Relaxed structures: Li2TaNbO6

Biaxial strain was applied to Li2TaNbO6 in the (0001) plane. Positive strain is tensile. Indices refer to the conventional cell of the ordered crystal (R-3). The atoms and the rest of the lattice relaxed, so that the only stress is the imposed one.

Li2TaNbO6 (R-3), -0.8% biaxial strain in the (0001) plane, relaxed in PBEsol (Quantum ESPRESSO):
{"group": "R-3", "cell": {"a": 5.12, "c": 13.804}, "sites": [["Li", "6c", 0, 0, 0.2176], ["Nb", "3b", 0, 0, 0.5], ["O", "18f", 0.0057, 0.6274, 0.7526], ["Ta", "3a", 0, 0, 0]]}

Li2TaNbO6 (R-3), +0.8% biaxial strain in the (0001) plane, relaxed in PBEsol (Quantum ESPRESSO):
{"group": "R-3", "cell": {"a": 5.203, "c": 13.644}, "sites": [["Li", "6c", 0, 0, 0.2232], ["Nb", "3b", 0, 0, 0.5], ["O", "18f", 0.0051, 0.6219, 0.7523], ["Ta", "3a", 0, 0, 0]]}

Li2TaNbO6 (R-3), +1.6% biaxial strain in the (0001) plane, relaxed in PBEsol (Quantum ESPRESSO):
{"group": "R-3", "cell": {"a": 5.244, "c": 13.567}, "sites": [["Li", "6c", 0, 0, 0.226], ["Nb", "3b", 0, 0, 0.5], ["O", "18f", 0.0047, 0.619, 0.7522], ["Ta", "3a", 0, 0, 0]]}

Li2TaNbO6 (R-3), +1.6% biaxial strain in the (0001) plane, other dimensions held, relaxed in PBEsol (Quantum ESPRESSO):
{"group": "R-3", "cell": {"a": 5.244, "c": 13.724}, "sites": [["Li", "6c", 0, 0, 0.2234], ["Nb", "3b", 0, 0, 0.5], ["O", "18f", 0.0051, 0.6173, 0.7524], ["Ta", "3a", 0, 0, 0]]}
